Relaxed structures: TaNb4N5

The amount of C in TaNb4N5 was varied, by putting it in place of one N atom (site 3 of 3) in cells of 40 and 10 atoms. In each cell the atoms and the lattice relaxed.

C substituting for N (site 3 of 3) in TaNb4N5 (P-6m2), 5% C, relaxed in r2SCAN (our DFT code):
{"group": "P3m1", "cell": {"a": 5.909, "c": 14.379}, "sites": [["C", "1a", 0, 0, 0.4002], ["N", "1a", 0, 0, 0.1993], ["N", "1a", 0, 0, 0.6], ["N", "1a", 0, 0, 0.8002], ["N", "1a", 0, 0, 0.9999], ["N", "3d", 0.0001, 0.5, 0.9998], ["N", "3d", 0.0001, 0.5, 0.8002], ["N", "3d", 0.0003, 0.5002, 0.4011], ["N", "3d", 0.5008, 0.0016, 0.5999], ["N", "3d", 0.5009, 0.0018, 0.1991], ["Nb", "1c", "2/3", "1/3", 0.1001], ["Nb", "1c", "2/3", "1/3", 0.3], ["Nb", "1c", "2/3", "1/3", 0.7001], ["Nb", "1c", "2/3", "1/3", 0.9001], ["Nb", "3d", 0.1664, 0.3329, 0.3002], ["Nb", "3d", 0.1666, 0.3333, 0.7001], ["Nb", "3d", 0.1666, 0.3333, 0.1], ["Nb", "3d", 0.1667, 0.3334, 0.9001], ["Ta", "1c", "2/3", "1/3", 0.5], ["Ta", "3d", 0.1663, 0.3326, 0.4996]]}

C substituting for N (site 3 of 3) in TaNb4N5 (P-6m2), 5% C, relaxed in PBEsol (our DFT code):
{"group": "P3m1", "cell": {"a": 5.874, "c": 14.286}, "sites": [["C", "1a", 0, 0, 0.3999], ["N", "1a", 0, 0, 0.1993], ["N", "1a", 0, 0, 0.6002], ["N", "1a", 0, 0, 0.8002], ["N", "1a", 0, 0, 0.9999], ["N", "3d", 0.0001, 0.5001, 0.9999], ["N", "3d", 0.0002, 0.5001, 0.4007], ["N", "3d", 0.0002, 0.5001, 0.8003], ["N", "3d", 0.5008, 0.0016, 0.6001], ["N", "3d", 0.5009, 0.0018, 0.1991], ["Nb", "1c", "2/3", "1/3", 0.1], ["Nb", "1c", "2/3", "1/3", 0.2998], ["Nb", "1c", "2/3", "1/3", 0.7002], ["Nb", "1c", "2/3", "1/3", 0.9001], ["Nb", "3d", 0.1666, 0.3331, 0.3], ["Nb", "3d", 0.1666, 0.3333, 0.7002], ["Nb", "3d", 0.1667, 0.3333, 0.1], ["Nb", "3d", 0.1667, 0.3334, 0.9001], ["Ta", "1c", "2/3", "1/3", 0.5], ["Ta", "3d", 0.1664, 0.3328, 0.4997]]}

C substituting for N (site 3 of 3) in TaNb4N5 (P-6m2), 20% C, relaxed in r2SCAN (our DFT code):
10
Lattice="2.9703 0 0 -1.4852 2.5724 0 0 0 14.3462" pbc="T T T"
Nb 1.485 0.857 1.437
N 0 1.715 2.832
Nb 1.485 0.857 4.32
C 0 1.715 5.747
Ta 1.485 0.857 7.155
N 0 1.715 8.631
Nb 1.485 0.857 10.044
N 0 1.715 11.483
Nb 1.485 0.857 12.913
N 0 1.715 14.341

C substituting for N (site 3 of 3) in TaNb4N5 (P-6m2), 20% C, relaxed in PBEsol (our DFT code):
10
Lattice="2.9516 0 0 -1.4758 2.5561 0 0 0 14.263" pbc="T T T"
Nb 1.476 0.852 1.427
N 0 1.704 2.815
Nb 1.476 0.852 4.288
C 0 1.704 5.709
Ta 1.476 0.852 7.118
N 0 1.704 8.586
Nb 1.476 0.852 9.989
N 0 1.704 11.418
Nb 1.476 0.852 12.839
N 0 1.704 14.257

C substituting for N (site 3 of 3) in TaNb4N5 (P-6m2), 20% C, relaxed in LDA (SIESTA):
10
Lattice="2.9403 0 0 -1.4702 2.5464 0 0 0 14.2054" pbc="T T T"
Nb 1.47 0.849 1.421
N 0 1.698 2.807
Nb 1.47 0.849 4.273
C 0 1.698 5.693
Ta 1.47 0.849 7.091
N 0 1.698 8.544
Nb 1.47 0.849 9.945
N 0 1.698 11.369
Nb 1.47 0.849 12.786
N 0 1.698 14.199
